Monoclinic MnHfNb2O8 from first principles

The starting structure is that of ZnZrNb2O8 (P2), with Zn replaced by Mn, and Zr replaced by Hf.

VASP relaxed the atoms and the lattice in PBE+U, with PBE PAW potentials (O, Mn_pv, Nb_pv, Hf_pv), a 520 eV cutoff, Gaussian smearing of 0.05 eV, U = 3.9 eV on Mn d and 4×4×4 k-points along the computed cell's own vectors. r2SCAN was run once at that geometry, with no U, from the same starting spins. The spins are collinear and spin–orbit coupling is left out, so no moment has an orbital part. An atom's moment is the part within a sphere round it, so the atoms' moments needn't add up to the cell's. In a test, such moments on V to Ni lay typically 0.2 to 0.4 μB from measured ordered moments. In a test, a search of spin orders like the one below ended with antiparallel spins for three in four known antiferromagnets, and with parallel ones for seven in eight ferromagnets.

Computing times, on virtual CPUs of a shared server
Method | k-points | Work | Runs | Total CPU time
PBE+U (VASP) | 4×4×4 | 1 cell of 24 atoms, relaxed | 7 | 3.1 h
r2SCAN (VASP) | 4×4×4 | 1 cell of 24 atoms, fixed geometry | 1 | 59 min
A total includes any relaxation, mostly from another method's geometry, and further runs for band edges, spin states, other properties or references, whose cells and meshes can differ.

The PBE+U formation energy is against the pure elements, each relaxed by the same method but with no U on Mn. It includes the fitted corrections of Wang et al. (2021) that the Materials Project uses: −0.687 eV for each O and −1.668 eV for each Mn. In a test on known compounds, such values lay typically 0.05 eV per atom from measured enthalpies, and over 0.18 in one case of ten. It doesn't show whether the crystal is stable against other compounds.

The crystal is monoclinic (P2). Its 24-atom cell in JSON:
{"lattice_angstrom": [[4.8028, 0.0, 5.162], [4.9569, 0.0, -5.1848], [-4.8799, 5.8403, 0.0114]], "species": ["O", "O", "O", "O", "O", "O", "O", "O", "O", "O", "O", "O", "O", "O", "O", "O", "Mn", "Mn", "Nb", "Nb", "Nb", "Nb", "Hf", "Hf"], "fractional": [[0.8984, 0.2165, 0.8846], [0.9862, 0.6681, 0.8846], [0.8551, 0.0423, 0.1028], [0.2477, 0.0605, 0.1028], [0.5263, 0.3614, 0.6253], [0.099, 0.2639, 0.6253], [0.7382, 0.3842, 0.3884], [0.6502, 0.0042, 0.3884], [0.3984, 0.7165, 0.8846], [0.4862, 0.1681, 0.8846], [0.3551, 0.5423, 0.1028], [0.7477, 0.5605, 0.1028], [0.0263, 0.8614, 0.6253], [0.599, 0.7639, 0.6253], [0.2382, 0.8842, 0.3884], [0.1502, 0.5042, 0.3884], [0.4064, 0.4064, 0.3128], [0.9064, 0.9064, 0.3128], [0.4132, 0.4132, 0.8263], [0.3427, 0.8427, 0.1855], [0.9132, 0.9132, 0.8263], [0.8427, 0.3427, 0.1855], [0.8365, 0.3365, 0.673], [0.3365, 0.8365, 0.673]]}

Spin moments in μB, in the same order of atoms:
PBE+U: 0.00 0.00 0.00 0.00 0.01 −0.01 0.01 −0.01 0.00 0.00 0.00 0.00 −0.01 0.01 −0.01 0.01 4.60 −4.60 0.00 0.00 0.00 0.00 0.00 0.00
r2SCAN: 0.00 0.00 −0.01 0.01 0.01 −0.01 0.01 −0.01 0.00 0.00 0.01 −0.01 −0.01 0.01 −0.01 0.01 4.51 −4.51 0.00 −0.01 0.00 0.01 0.00 0.00

Net spin moment of the 24-atom cell: PBE+U gives 0.00 μB, r2SCAN gives 0.00 μB
Formation energy: PBE+U gives −3.150 eV/atom
Volume: PBE+U gives 12.29 Å³ per atom

In PBE+U the state given has antiparallel spins that cancel, and a gap at the computed k-points. Its spins started with sizes of 5 μB on Mn. The cell was doubled to hold this order. The crystal was first relaxed from a start with parallel spins, and two other patterns of signs were then tried at that geometry. The lower lay 2 meV per atom of Mn below the first state, so it was relaxed in its turn and is the one given. The first had parallel spins, with a net moment of 10.00 μB for this cell. So small a difference leaves the true order open. The relaxation kept the symmetry of the atoms and their starting spins. Any distortions of under 0.02 Å were then averaged out.